Relaxed structures: BaSrNb2O6

The amount of N in BaSrNb2O6 was varied, by putting it in place of one O atom (site 3 of 3) in cells of 20 and 10 atoms. In each cell the atoms and the lattice relaxed.

N substituting for O (site 3 of 3) in BaSrNb2O6 (P4/mmm), 8.33% N, relaxed in PBEsol (GPAW):
{"group": "I4/mmm", "cell": {"a": 5.717, "c": 16.207}, "sites": [["Ba", "4c", 0, 0.5, 0], ["N", "2b", 0, 0, 0.5], ["Nb", "4e", 0, 0, 0.1282], ["Nb", "4e", 0, 0, 0.3781], ["O", "2a", 0, 0, 0], ["O", "4e", 0, 0, 0.2494], ["O", "16m", 0.249, 0.249, 0.1291], ["Sr", "4d", 0, 0.5, 0.25]]}

N substituting for O (site 3 of 3) in BaSrNb2O6 (P4/mmm), 16.7% N, relaxed in PBEsol (GPAW):
10
Lattice="0.0025 -2.86 -2.86 0.0025 -2.86 2.86 -8.0958 -0.0071 0" pbc="T T T"
O -6.009 -4.262 -1.43
O -2.126 -4.259 -1.43
Sr -4.066 -5.69 0
Ba -0.018 -5.687 0
Nb -6.118 -2.832 0
O -4.069 -2.83 0
Nb -2.02 -2.829 0
N -0.021 -2.827 0
O -6.009 -4.262 1.43
O -2.126 -4.259 1.43
